Hexagonal Co7Cu3 from first principles

The starting structure is that of Co (P6_3/mmc), with 3/10 of the Co replaced by Cu in one ordered arrangement.

How was it computed?
VASP relaxed the cell in PBEsol, with PBE PAW potentials (Co, Cu), a 500 eV cutoff, Gaussian smearing of 0.1 eV. That geometry also served for r2SCAN (VASP) and mBEEF (VASP). A copy was also relaxed with the machine-learned potential MACE-MPA-0.

Computing times, on virtual CPUs of a shared Intel Xeon server
Method | k-points | One run
PBEsol (VASP) | 14×14×2 | 4.3 min on 6 CPUs
r2SCAN (VASP) | 14×14×2 | 14 min on 6 CPUs
mBEEF (VASP) | 14×14×2 | 16 min on 6 CPUs
SCAN+rVV10 (VASP) | 14×14×2 | 17 min on 8 CPUs
MACE-MPA-0 | n/a | under 1 s on 1 CPU
One run is the wall time to compute the 10-atom cell from scratch, at fixed geometry with those k-points, plus any analysis of its bands, orbitals and charges, which differs between methods.

mBEEF is a meta-GGA that was fitted to molecules, solids and adsorption together. The density of states is a broadened average over interpolated bands, and can be 20% or more from the value at the Fermi level itself. The spins were started parallel, and another order may lie lower. The k-mesh alone can make changes of about 3% in the density of states, so its trend here is hardly resolved.

Where are the atoms?
data_Co7Cu3
_symmetry_space_group_name_H-M 'P-6m2'
_symmetry_Int_Tables_number 187
_cell_length_a 2.459
_cell_length_b 2.459
_cell_length_c 20.367
_cell_angle_alpha 90
_cell_angle_beta 90
_cell_angle_gamma 120
loop_
_atom_site_label
_atom_site_fract_x
_atom_site_fract_y
_atom_site_fract_z
Co1 0.3333 0.6667 0.1023
Co2 0.3333 0.6667 0.3073
Co3 0.6667 0.3333 0.4026
Co4 0.3333 0.6667 0.5
Cu1 0.6667 0.3333 0
Cu2 0.6667 0.3333 0.2045

What is known of its stability?
At 0 K, MACE-MPA-0 finds no imaginary vibration at the zone centre. In PBEsol it is unstable against its elements.

What does the calculation predict?
Property | Method and value
Formation energy (eV/atom) | PBEsol gives 0.089, MACE-MPA-0 gives 0.082
Bulk modulus (GPa) | MACE-MPA-0 gives 172
Density of states within 0.4 eV of E_F (states/eV per atom) | PBEsol gives 0.99, r2SCAN gives 0.68, mBEEF gives 0.66